Tetragonal CaPbO3 from first principles

CaPbO3 was built from BaPbO3 (I4/mcm) by replacing Ba by Ca.

VASP relaxed the cell in r2SCAN, with PBE PAW potentials (O, Ca_sv, Pb_d), a 520 eV cutoff, Gaussian smearing of 0.02 eV. That geometry also served for the hybrid HSE06@PBE (GPAW). A copy was also relaxed with PBEsol (VASP).

Computing times, on virtual CPUs of a shared Intel Xeon server
Method | k-points | One run
r2SCAN (VASP) | 6×6×6 | not given
r2SCAN (GPAW) | 6×6×6 | 11 min on 8 CPUs
PBEsol (VASP) | 6×6×6 | not given
LAK (VASP) | 6×6×6 | not given
HSE06@PBE (GPAW) | 3×3×3 | 2.4 min on 4 CPUs
One run is the wall time to compute the 10-atom cell from scratch, at fixed geometry with those k-points, plus any analysis of its bands, orbitals and charges, which differs between methods.

A machine-learned potential finds that this structure, once disturbed, distorts and gains at least 126 meV per atom. Spin-orbit coupling is left out of the properties listed below, though the crystal holds Pb.

The crystal is tetragonal (I4/mcm). Its primitive cell in extended XYZ format, in Å:
10
Lattice="-2.8853 2.8853 4.2382 2.8853 -2.8853 4.2382 2.8853 2.8853 -4.2382" pbc="T T T"
O 0.947 3.832 0
O 1.939 0.947 0
O 0.947 1.939 4.238
O 1.939 -0.947 4.238
O 0 0 6.357
O 0 0 2.119
Ca 2.885 0 2.119
Ca 0 2.885 2.119
Pb 0 0 0
Pb 0 0 4.238

Ca has 8 O at 2.51 to 2.89 Å; Pb has 6 O at 2.12 to 2.16 Å.

Property | r2SCAN | HSE06@PBE | PBEsol
Band gap (eV) | 0.50 | 0.96 | 0.16
Formation energy (eV/atom) | −1.856 | n/a | −1.731
Volume per atom (Å³) | 14.11 | n/a | 14.04
Harmonic-mean electron mass (m_e) | 0.198 | n/a | n/a
Highest TO phonon at Γ (cm⁻¹) | n/a | n/a | 657

In r2SCAN the valence edge is mainly O p; the conduction edge is mainly O p and Pb s. In GPAW, r2SCAN gives a band gap of 0.59 eV.

At 0 K, PBEsol finds it unstable, with imaginary vibration at the zone centre (down to 201i cm⁻¹).